Relaxed structures from a DFT study of Na on Ga's site in GaN (P63mc)

They can include metastable forms, forms that only their symmetry keeps from distorting, and reference structures, such as a clean host or a free molecule. Many lattices were held, and may come from another functional.

A supercell with the defect (35 Ga, 36 N and 1 Na atoms, charge -2), relaxed in r2SCAN:
72
Lattice="9.567 0 0 4.7835 8.2853 0 0 0 10.3854" pbc="T T T"
Na 9.571 1.844 0.004
N 9.564 7.362 1.947
N 3.186 1.837 1.959
N 6.375 1.838 1.959
N 4.781 4.601 1.954
N 7.971 4.601 1.959
N 11.158 4.601 1.959
N 6.376 7.363 1.959
N 12.752 7.363 1.959
N 9.564 1.839 2.201
Ga 1.578 0.926 2.611
Ga 4.781 0.92 2.582
Ga 7.983 0.927 2.611
Ga 3.181 3.677 2.582
Ga 6.381 3.677 2.582
Ga 9.564 3.665 2.611
Ga 4.781 6.448 2.582
Ga 7.968 6.441 2.582
Ga 11.16 6.441 2.582
N 4.786 0.919 4.542
N 3.194 3.686 4.542
N 6.378 3.686 4.542
N 4.786 6.443 4.542
N 7.979 6.449 4.542
N 11.16 6.449 4.542
N 1.621 0.909 4.585
N 7.952 0.909 4.585
N 9.57 3.712 4.585
Ga 3.199 1.844 5.195
Ga 6.373 1.844 5.195
Ga 9.569 1.844 5.171
Ga 4.786 4.605 5.192
Ga 7.971 4.612 5.195
Ga 11.168 4.612 5.195
Ga 6.384 7.361 5.195
Ga 9.569 7.367 5.198
Ga 12.755 7.361 5.195
N 3.202 1.85 7.132
N 6.36 1.85 7.132
N 9.564 1.839 7.136
N 4.781 4.6 7.147
N 7.952 4.608 7.132
N 11.176 4.608 7.132
N 6.373 7.343 7.132
N 12.755 7.343 7.132
N 9.564 7.362 7.155
Ga 1.601 0.913 7.797
Ga 4.781 0.925 7.813
Ga 7.96 0.913 7.798
Ga 3.183 3.678 7.795
Ga 6.378 3.678 7.795
Ga 9.564 3.691 7.798
Ga 4.781 6.445 7.795
Ga 7.963 6.438 7.813
Ga 11.165 6.438 7.813
N 1.772 0.822 9.659
N 7.801 0.822 9.659
N 3.195 3.686 9.749
N 6.378 3.686 9.749
N 9.57 3.887 9.659
N 4.786 6.443 9.749
N 4.787 0.933 9.757
N 7.966 6.441 9.757
N 11.173 6.441 9.757
Ga 3.176 1.824 10.369
Ga 6.397 1.824 10.369
Ga 4.786 4.605 10.378
Ga 8 4.602 10.37
Ga 11.139 4.602 10.37
Ga 6.39 7.391 10.369
Ga 9.57 7.367 10.36
Ga 12.749 7.391 10.369

A supercell with the defect (95 Ga, 96 N and 1 Na atoms, charge -2), relaxed in r2SCAN:
192
Lattice="12.756 0 0 6.378 11.047 0 0 0 15.5782" pbc="T T T"
Ga 6.379 1.844 0.005
Ga 4.779 4.6 -0.001
Ga 7.979 4.6 -0.001
Ga 6.379 7.373 -0.001
Ga 9.565 7.364 0.005
Ga 15.948 7.364 0.005
N 3.194 1.84 1.96
N 6.377 1.843 1.967
N 9.56 1.84 1.96
N 4.783 4.603 1.961
N 7.972 4.603 1.961
N 11.158 4.608 1.961
N 14.352 4.608 1.96
N 6.377 7.365 1.961
N 9.564 7.363 1.967
N 12.755 7.364 1.956
N 15.946 7.363 1.967
N 7.975 10.121 1.961
N 11.16 10.126 1.956
N 14.349 10.126 1.957
N 17.535 10.121 1.96
N 12.755 1.841 2.199
Ga 1.581 0.928 2.602
Ga 4.778 0.923 2.591
Ga 7.976 0.923 2.591
Ga 11.173 0.928 2.602
Ga 3.179 3.677 2.588
Ga 6.377 3.683 2.593
Ga 9.575 3.676 2.588
Ga 12.755 3.667 2.602
Ga 4.783 6.444 2.593
Ga 7.971 6.444 2.593
Ga 11.161 6.438 2.591
Ga 14.349 6.438 2.591
Ga 6.377 9.217 2.588
Ga 9.561 9.209 2.591
Ga 12.755 9.205 2.585
Ga 15.948 9.208 2.591
N 12.756 9.207 4.549
N 1.622 0.907 4.587
N 4.789 0.921 4.555
N 7.968 0.92 4.555
N 11.136 0.906 4.587
N 3.19 3.683 4.556
N 6.379 3.684 4.555
N 9.567 3.683 4.556
N 12.757 3.713 4.587
N 4.785 6.445 4.554
N 7.972 6.444 4.554
N 11.16 6.449 4.555
N 14.353 6.449 4.555
N 6.378 9.206 4.556
N 9.571 9.203 4.555
N 15.942 9.203 4.555
Ga 12.757 1.842 5.141
Ga 3.193 1.84 5.197
Ga 6.379 1.841 5.189
Ga 9.564 1.84 5.197
Ga 4.783 4.603 5.188
Ga 7.975 4.603 5.188
Ga 11.162 4.608 5.197
Ga 14.351 4.608 5.197
Ga 6.379 7.368 5.188
Ga 9.568 7.366 5.188
Ga 12.756 7.366 5.187
Ga 15.945 7.366 5.188
Ga 7.977 10.125 5.197
Ga 11.163 10.127 5.187
Ga 14.35 10.127 5.187
Ga 17.536 10.125 5.197
N 6.377 1.842 7.147
N 12.755 1.84 7.129
N 4.786 4.604 7.146
N 7.969 4.604 7.146
N 6.377 7.361 7.146
N 9.565 7.364 7.147
N 12.755 7.366 7.146
N 15.945 7.363 7.147
N 11.163 10.125 7.147
N 14.348 10.125 7.146
N 3.194 1.843 7.155
N 9.56 1.843 7.155
N 11.156 4.606 7.155
N 14.355 4.606 7.155
N 7.973 10.12 7.155
N 17.537 10.12 7.155
Ga 1.588 0.924 7.779
Ga 4.784 0.919 7.79
Ga 7.97 0.919 7.79
Ga 11.167 0.923 7.779
Ga 3.191 3.684 7.787
Ga 6.377 3.682 7.79
Ga 9.563 3.684 7.787
Ga 12.755 3.675 7.779
Ga 4.783 6.444 7.79
Ga 7.972 6.444 7.79
Ga 11.161 6.445 7.79
Ga 14.35 6.445 7.79
Ga 6.377 9.202 7.787
Ga 9.568 9.205 7.79
Ga 12.755 9.205 7.793
Ga 15.943 9.204 7.79
N 1.594 0.922 9.734
N 4.788 0.918 9.741
N 7.969 0.918 9.74
N 11.163 0.921 9.734
N 3.195 3.686 9.734
N 6.379 3.683 9.744
N 9.563 3.686 9.734
N 12.757 3.681 9.734
N 4.785 6.444 9.744
N 7.973 6.444 9.744
N 11.163 6.449 9.741
N 14.351 6.449 9.74
N 6.379 9.2 9.735
N 9.573 9.204 9.74
N 12.757 9.206 9.748
N 15.941 9.204 9.74
Ga 3.191 1.843 10.379
Ga 6.379 1.84 10.392
Ga 9.567 1.843 10.379
Ga 12.757 1.841 10.403
Ga 4.784 4.603 10.392
Ga 7.975 4.603 10.392
Ga 11.161 4.603 10.379
Ga 14.353 4.603 10.379
Ga 6.379 7.366 10.392
Ga 9.569 7.366 10.393
Ga 12.757 7.364 10.395
Ga 15.945 7.366 10.392
Ga 7.972 10.126 10.379
Ga 11.161 10.127 10.395
Ga 14.352 10.127 10.395
Ga 17.541 10.125 10.379
N 3.201 1.85 12.314
N 6.377 1.841 12.34
N 9.553 1.849 12.314
N 12.755 1.84 12.346
N 4.786 4.604 12.343
N 7.969 4.604 12.343
N 11.147 4.608 12.314
N 14.365 4.608 12.314
N 6.378 7.361 12.343
N 9.566 7.364 12.34
N 12.755 7.362 12.346
N 15.945 7.364 12.34
N 7.97 10.11 12.314
N 11.159 10.127 12.346
N 14.351 10.126 12.346
N 17.54 10.11 12.314
Ga 1.609 0.911 12.997
Ga 4.776 0.926 12.995
Ga 7.978 0.926 12.995
Ga 11.145 0.911 12.997
Ga 3.182 3.678 12.983
Ga 6.378 3.68 12.988
Ga 9.573 3.678 12.983
Ga 12.756 3.699 12.997
Ga 4.782 6.444 12.988
Ga 7.973 6.444 12.988
Ga 11.159 6.434 12.995
Ga 14.352 6.434 12.995
Ga 6.377 9.213 12.983
Ga 9.558 9.208 12.995
Ga 12.755 9.205 12.993
Ga 15.953 9.208 12.995
N 1.795 0.806 14.855
N 10.964 0.807 14.856
N 4.818 0.926 14.943
N 7.939 0.925 14.943
N 3.195 3.686 14.938
N 6.379 3.688 14.943
N 9.563 3.685 14.938
N 12.757 3.915 14.855
N 4.789 6.442 14.943
N 7.969 6.442 14.943
N 11.141 6.471 14.943
N 14.372 6.472 14.943
N 6.378 9.201 14.937
N 9.58 9.175 14.943
N 12.756 9.206 14.944
N 15.932 9.174 14.943
Ga 3.186 1.823 15.565
Ga 9.571 1.822 15.565
Na 12.757 1.842 15.562
Ga 11.18 4.609 15.566
Ga 14.334 4.61 15.565
Ga 12.756 7.357 15.568
Ga 7.987 10.139 15.566
Ga 11.155 10.131 15.568
Ga 14.357 10.131 15.568
Ga 17.525 10.14 15.565

A supercell with the defect (35 Ga, 36 N and 1 Na atoms, charge -2), relaxed in HSE06 with r2SCAN's correction to the forces for the k-mesh:
72
Lattice="9.5511 0 0 4.7755 8.2715 0 0 0 10.3603" pbc="T T T"
Na 9.553 1.839 0.006
N 4.773 4.593 1.95
N 9.548 7.35 1.944
N 3.181 1.834 1.955
N 6.364 1.835 1.955
N 7.958 4.594 1.955
N 11.139 4.594 1.955
N 6.366 7.35 1.955
N 12.731 7.35 1.955
N 9.548 1.836 2.207
Ga 1.576 0.925 2.605
Ga 4.773 0.919 2.574
Ga 7.97 0.925 2.606
Ga 3.176 3.671 2.575
Ga 6.371 3.671 2.575
Ga 9.549 3.659 2.606
Ga 4.773 6.438 2.574
Ga 7.955 6.431 2.574
Ga 11.142 6.431 2.574
N 4.778 0.918 4.532
N 3.189 3.68 4.532
N 6.367 3.68 4.532
N 4.778 6.433 4.532
N 7.966 6.438 4.532
N 11.142 6.438 4.532
N 1.619 0.908 4.576
N 7.938 0.907 4.576
N 9.554 3.707 4.576
Ga 3.193 1.841 5.183
Ga 6.362 1.841 5.183
Ga 9.553 1.84 5.157
Ga 4.778 4.598 5.178
Ga 7.958 4.604 5.182
Ga 11.149 4.604 5.182
Ga 6.373 7.349 5.182
Ga 12.734 7.348 5.182
Ga 9.553 7.355 5.183
N 3.197 1.847 7.115
N 6.349 1.847 7.115
N 9.548 1.835 7.12
N 4.773 4.593 7.13
N 7.939 4.601 7.115
N 11.158 4.601 7.115
N 6.363 7.331 7.115
N 12.734 7.33 7.115
N 9.548 7.35 7.137
Ga 1.599 0.911 7.779
Ga 4.773 0.924 7.793
Ga 7.947 0.911 7.779
Ga 3.178 3.673 7.775
Ga 6.368 3.673 7.775
Ga 9.549 3.685 7.779
Ga 4.773 6.435 7.775
Ga 7.951 6.428 7.792
Ga 11.147 6.428 7.793
N 1.773 0.818 9.635
N 7.782 0.818 9.635
N 9.554 3.884 9.635
N 4.778 0.931 9.733
N 3.189 3.68 9.726
N 6.367 3.68 9.726
N 4.778 6.432 9.726
N 7.954 6.431 9.733
N 11.154 6.431 9.733
Ga 3.171 1.82 10.342
Ga 6.384 1.82 10.342
Ga 7.987 4.595 10.342
Ga 11.12 4.595 10.343
Ga 6.38 7.378 10.342
Ga 9.553 7.355 10.334
Ga 12.726 7.378 10.342
Ga 4.778 4.598 10.351

A supercell with the defect (35 Ga, 36 N and 1 Na atoms, charge -2), relaxed in PBEsol with r2SCAN's correction to the forces for the k-mesh:
72
Lattice="9.5416 0 0 4.7708 8.2633 0 0 0 10.3637" pbc="T T T"
Na 9.544 1.839 0.008
N 4.768 4.588 1.949
N 9.539 7.342 1.942
N 3.177 1.832 1.954
N 6.358 1.832 1.954
N 7.95 4.589 1.954
N 11.128 4.589 1.954
N 6.359 7.343 1.954
N 12.718 7.343 1.954
N 9.539 1.834 2.203
Ga 1.575 0.923 2.607
Ga 4.768 0.917 2.576
Ga 7.96 0.923 2.607
Ga 3.172 3.667 2.577
Ga 6.364 3.667 2.577
Ga 9.539 3.656 2.607
Ga 4.768 6.431 2.577
Ga 7.947 6.424 2.576
Ga 11.13 6.424 2.576
N 4.774 0.917 4.532
N 3.186 3.677 4.532
N 6.361 3.677 4.532
N 4.774 6.426 4.532
N 7.958 6.432 4.532
N 11.131 6.432 4.532
N 1.618 0.907 4.576
N 7.93 0.906 4.575
N 9.545 3.704 4.576
Ga 3.191 1.84 5.186
Ga 6.356 1.839 5.186
Ga 9.544 1.839 5.157
Ga 4.774 4.593 5.182
Ga 7.95 4.6 5.185
Ga 11.139 4.6 5.186
Ga 6.367 7.341 5.185
Ga 9.544 7.348 5.187
Ga 12.721 7.341 5.186
N 3.193 1.845 7.117
N 6.342 1.845 7.117
N 9.538 1.833 7.118
N 4.768 4.588 7.132
N 7.931 4.596 7.117
N 11.147 4.596 7.117
N 6.356 7.323 7.117
N 9.539 7.342 7.139
N 12.721 7.323 7.117
Ga 1.597 0.911 7.78
Ga 4.768 0.923 7.798
Ga 7.939 0.91 7.78
Ga 3.175 3.669 7.78
Ga 6.361 3.669 7.78
Ga 9.539 3.681 7.78
Ga 4.768 6.428 7.78
Ga 7.942 6.421 7.798
Ga 11.135 6.421 7.798
N 1.77 0.818 9.636
N 7.778 0.819 9.636
N 9.545 3.879 9.636
N 4.774 0.931 9.737
N 3.187 3.677 9.729
N 6.361 3.677 9.729
N 4.774 6.426 9.728
N 7.945 6.424 9.737
N 11.144 6.424 9.737
Ga 3.168 1.819 10.348
Ga 6.379 1.819 10.348
Ga 7.979 4.589 10.348
Ga 11.11 4.589 10.348
Ga 9.544 7.348 10.339
Ga 6.373 7.371 10.348
Ga 12.716 7.371 10.348
Ga 4.773 4.593 10.356
